Relaxed structures: Nb4CN

The amount of Hf in Nb4CN was varied, by putting it in place of one Nb atom (next to 3 C) in cells of 24 and 12 atoms. In each cell the atoms and the lattice relaxed.

Hf substituting for Nb (next to 3 C) in Nb4CN (P21/m), 6.25% Hf, relaxed in r2SCAN:
24
Lattice="-4.9498 3.1286 0.0053 4.9498 3.1286 -0.0053 0.0116 -3.1286 -10.8488" pbc="T T T"
Nb -1.231 -0.782 -10.399
Nb -1.23 2.346 -10.401
N -2.458 0.777 -9.49
N 2.492 0.787 -9.495
Nb 1.26 -0.782 -8.629
Nb 1.254 2.346 -8.606
Nb -1.215 0.777 -7.709
Nb 3.735 0.787 -7.714
C -2.462 2.346 -6.814
C 2.5 2.346 -6.79
Nb -3.683 0.793 -5.891
Nb 1.267 0.771 -5.897
Hf -1.174 2.346 -4.962
Nb 3.705 2.346 -4.963
C 2.464 0.799 -4.053
C -2.486 0.765 -4.048
Nb -3.737 2.346 -3.153
Nb 1.234 2.346 -3.12
Nb -1.259 0.786 -2.229
Nb -1.259 3.907 -2.229
N -2.497 2.346 -1.354
N 2.46 2.346 -1.352
Nb 1.229 0.778 -0.444
Nb 1.229 3.915 -0.444

Hf substituting for Nb (next to 3 C) in Nb4CN (P21/m), 6.25% Hf, relaxed in PBEsol:
24
Lattice="-4.9055 3.112 0.0089 4.9055 3.112 -0.0089 0.0196 -3.112 -10.7963" pbc="T T T"
Nb -1.226 -0.778 -10.344
Nb -1.226 2.334 -10.346
N -2.428 0.773 -9.438
N 2.477 0.783 -9.447
Nb 1.266 -0.778 -8.593
Nb 1.259 2.334 -8.569
Nb -1.203 0.773 -7.667
Nb 3.702 0.783 -7.676
C -2.433 2.334 -6.777
C 2.482 2.334 -6.756
Nb -3.644 0.791 -5.863
Nb 1.262 0.765 -5.872
Hf -1.157 2.334 -4.934
Nb 3.671 2.334 -4.939
C -2.462 0.761 -4.029
C 2.443 0.794 -4.038
Nb -3.697 2.334 -3.14
Nb 1.23 2.334 -3.108
Nb -1.256 0.781 -2.213
Nb -1.256 3.887 -2.213
N 2.439 2.334 -1.351
N -2.474 2.334 -1.349
Nb 1.233 0.773 -0.447
Nb 1.233 3.895 -0.447

Hf substituting for Nb (next to 3 C) in Nb4CN (P21/m), 12.5% Hf, relaxed in r2SCAN:
12
Lattice="0 -3.1408 0 -4.9729 0 -0.0001 -0.0003 0 -10.8471" pbc="T T T"
Nb -1.255 -0.785 -10.404
N -2.483 -2.356 -9.494
Nb -3.721 -0.785 -8.62
Nb -1.231 -2.356 -7.724
C -2.469 -0.785 -6.819
Nb -3.683 -2.356 -5.899
Hf -1.193 -0.785 -4.963
C -2.512 -2.356 -4.035
Nb -3.753 -0.785 -3.121
Nb -1.281 -2.356 -2.224
N -2.516 -0.785 -1.347
Nb -3.741 -2.356 -0.433

Hf substituting for Nb (next to 3 C) in Nb4CN (P21/m), 12.5% Hf, relaxed in PBEsol:
12
Lattice="0 -3.1216 0 -4.9326 0 -0.0035 -0.0077 0 -10.7888" pbc="T T T"
Nb -1.267 -0.78 -10.351
N -2.471 -2.341 -9.44
Nb -3.69 -0.78 -8.573
Nb -1.231 -2.341 -7.685
C -2.452 -0.78 -6.782
Nb -3.654 -2.341 -5.867
Hf -1.182 -0.78 -4.94
C -2.495 -2.341 -4.018
Nb -3.72 -0.78 -3.107
Nb -1.282 -2.341 -2.213
N -2.499 -0.78 -1.346
Nb -3.701 -2.341 -0.431
